Relaxed structures: CdSb4

Films of CdSb4 were cut with (001) or (010) faces. Each has the bulk's composition, and bare surfaces. The in-plane lattice was held at the bulk's, and all atoms relaxed.

CdSb4 (P21/c), relaxed in PBE (VASP):
{"group": "P2_1/c", "cell": {"a": 6.223, "b": 6.027, "c": 9.052, "beta": 90.6}, "sites": [["Cd", "2a", 0, 0, 0], ["Sb", "4e", 0.2224, 0.2185, 0.7631], ["Sb", "4e", 0.383, 0.6501, 0.0939]]}

The (001) surface of CdSb4 (P21/c), 13.6 Å film, relaxed in PBE (VASP):
15
Lattice="6.2226 0 0 0 6.0275 0 0 0 26.3417" pbc="T T F"
Sb 2.659 5.319 7.304
Sb 4.567 1.361 7.411
Cd 0.534 0.293 8.911
Sb 3.53 3.365 9.246
Sb 1.653 2.018 10.93
Sb 5.356 4.751 10.977
Sb 3.838 0.811 12.341
Cd 6.083 3.014 13.171
Sb 2.105 5.217 14
Sb 0.587 1.276 15.365
Sb 4.29 4.01 15.412
Sb 2.413 2.662 17.096
Cd 5.409 5.734 17.43
Sb 1.376 4.667 18.93
Sb 3.283 0.708 19.038

The (010) surface of CdSb4 (P21/c), 12.1 Å film, relaxed in PBE (VASP):
20
Lattice="9.0524 -0.0004 0 -0.0644 6.2222 0 0 0 24.6745" pbc="T T F"
Sb 2.969 5.163 6.634
Sb 4.807 1.291 6.777
Cd 0.609 5.864 8.057
Sb 7.096 0.97 8.597
Sb 4.006 3.348 8.669
Sb 8.027 3.696 9.537
Sb 2.125 1.508 9.801
Sb 6.326 5.635 10.946
Sb 0.644 3.004 11.725
Cd 3.805 0.631 11.967
Cd 8.332 0.63 12.707
Sb 5.171 3.004 12.949
Sb 1.8 5.635 13.729
Sb 6.651 1.508 14.873
Sb 3.501 3.697 15.137
Sb 8.532 3.348 16.006
Sb 2.569 0.97 16.077
Cd 5.136 5.863 16.617
Sb 0.28 1.291 17.898
Sb 7.495 5.162 18.041
